Computed properties of Cd2MnSe3 (P63mc)

This crystal was modelled from Cd2ZnS3 (P63mc; itself made from CdS by substitution) by replacing Zn by Mn, then replacing S by Se.

Structure relaxed by r2SCAN in a DFT program. Relaxed separately: the hybrid HSE06 and PBEsol.

Computing times, on virtual CPUs of a shared AMD EPYC server
Method | k-points | One run
r2SCAN | 9×9×2 | 2.6 min on 2 CPUs
PBEsol | 9×9×2 | 81 s on 2 CPUs
r2SCAN (second run) | 9×9×2 | 69 s on 2 CPUs
HSE06 | 9×9×2 | 1.7 min on 16 CPUs
HISS | 9×9×2 | 2.5 min on 16 CPUs
PBEsol+DMFT (w2dynamics) | 10×10×2 | not given
One run is the wall time to compute the 12-atom cell from scratch, at fixed geometry with those k-points, plus any analysis of its bands, orbitals and charges, which differs between methods. DMFT's k-points and times are for primitive cells, which can have fewer atoms, and one run covers its bands and all the iterations of its loop.

The formation energy's elemental references include antiferromagnetic fcc Mn. Bulk Cd2MnSe3 was computed with parallel spins. At its relaxed geometry under PBEsol, the lower of two antiparallel starts ends about 110 meV per magnetic atom lower, so the moment, gap and stability given are not the ground state's.

Band gap (eV): r2SCAN gives 0.76, HSE06 gives 1.43, PBEsol gives 0.00
Formation energy (eV/atom): r2SCAN gives −0.809, HSE06 gives −0.855, PBEsol gives −0.441
Spin moment per atom (μB): r2SCAN gives 0.83, HSE06 gives 0.83, PBEsol gives 0.83
Volume per atom (Å³): r2SCAN gives 27.77, HSE06 gives 28.08, PBEsol gives 26.85
Bulk modulus (GPa): PBEsol gives 53
Harmonic-mean electron mass (m_e): r2SCAN gives 0.097, HSE06 gives 0.118

In r2SCAN the valence edge is mainly Se p and Mn d; the conduction edge is mainly Cd s and Se s. The hybrid HISS in a DFT program disagrees on the band gap, giving 1.91 eV. Dynamical mean-field theory (PBEsol+DMFT in w2dynamics; U = 6.8 eV and J = 0.76 eV on Mn d; a static U of 3 eV on Se p) describes the paramagnet at 600 K. Such results depend on U and J, and a gap is typically 0.6 eV off. The paramagnet is an insulator, whose gap is set by a wide band with few states. It has a gap of about 1.3 eV and unscreened d moments of up to 4.8 μB.

At 0 K, r2SCAN finds no imaginary vibration at the zone centre.

Hexagonal, P63mc (No. 186), with a = 4.290 Å, c = 20.906 Å
Se 2b (2/3, 1/3, 0.2873), 2b (1/3, 2/3, 0.1303), 2b (1/3, 2/3, 0.4588)
Mn 2b (2/3, 1/3, 0.1655)
Cd 2b (1/3, 2/3, 0.0031), 2b (1/3, 2/3, 0.3319)